Relaxed structures: LiYbAg2P2

Superlattices of LiYbAg2P2 and LiYbAg2Sb2 were built with (0001) interfaces. Each has n planes of P and then n of Sb, and n was varied. Each stands free: its atoms and lattice relaxed, so the two kinds of layer share one in-plane lattice. The two pure crystals are given unstrained, in the same structure.

LiYbAg2P2 (P-3m1), relaxed in HSE06:
{"group": "P-3m1", "cell": {"a": 4.26, "c": 6.793}, "sites": [["Ag", "2d", "1/3", "2/3", 0.1611], ["Li", "1a", 0, 0, 0], ["P", "2d", "1/3", "2/3", 0.7441], ["Yb", "1b", 0, 0, 0.5]]}

LiYbAg2SbP (P3m1), 1 + 1 superlattice, relaxed in PBEsol:
{"group": "P3m1", "cell": {"a": 4.34, "c": 7.0}, "sites": [["Ag", "1b", "1/3", "2/3", 0.1604], ["Ag", "1c", "2/3", "1/3", 0.8864], ["Li", "1a", 0, 0, 0.9945], ["P", "1c", "2/3", "1/3", 0.2627], ["Sb", "1b", "1/3", "2/3", 0.7291], ["Yb", "1a", 0, 0, 0.4669]]}

LiYbAg2SbP (P3m1), 1 + 1 superlattice, relaxed in HSE06:
{"group": "P3m1", "cell": {"a": 4.399, "c": 7.301}, "sites": [["Ag", "1b", "1/3", "2/3", 0.1566], ["Ag", "1c", "2/3", "1/3", 0.8868], ["Li", "1a", 0, 0, 0.0028], ["P", "1c", "2/3", "1/3", 0.2521], ["Sb", "1b", "1/3", "2/3", 0.7383], ["Yb", "1a", 0, 0, 0.4635]]}

LiYbAg2SbP (P-3m1), 2 + 2 superlattice, relaxed in PBEsol:
{"group": "P-3m1", "cell": {"a": 4.326, "c": 14.093}, "sites": [["Ag", "2d", "1/3", "2/3", 0.0738], ["Ag", "2d", "1/3", "2/3", 0.5635], ["Li", "1a", 0, 0, 0], ["Li", "1b", 0, 0, 0.5], ["P", "2d", "1/3", "2/3", 0.8759], ["Sb", "2d", "1/3", "2/3", 0.358], ["Yb", "2c", 0, 0, 0.2264]]}

LiYbAg2SbP (P-3m1), 2 + 2 superlattice, relaxed in HSE06:
{"group": "P-3m1", "cell": {"a": 4.391, "c": 14.637}, "sites": [["Ag", "2d", "1/3", "2/3", 0.0705], ["Ag", "2d", "1/3", "2/3", 0.5614], ["Li", "1a", 0, 0, 0], ["Li", "1b", 0, 0, 0.5], ["P", "2d", "1/3", "2/3", 0.8792], ["Sb", "2d", "1/3", "2/3", 0.3631], ["Yb", "2c", 0, 0, 0.2238]]}

LiYbAg2Sb2 (P-3m1), relaxed in PBEsol:
{"group": "P-3m1", "cell": {"a": 4.553, "c": 7.109}, "sites": [["Ag", "2d", "1/3", "2/3", 0.1445], ["Li", "1a", 0, 0, 0], ["Sb", "2d", "1/3", "2/3", 0.7342], ["Yb", "1b", 0, 0, 0.5]]}

LiYbAg2Sb2 (P-3m1), relaxed in HSE06:
{"group": "P-3m1", "cell": {"a": 4.633, "c": 7.334}, "sites": [["Ag", "2d", "1/3", "2/3", 0.145], ["Li", "1a", 0, 0, 0], ["Sb", "2d", "1/3", "2/3", 0.7427], ["Yb", "1b", 0, 0, 0.5]]}
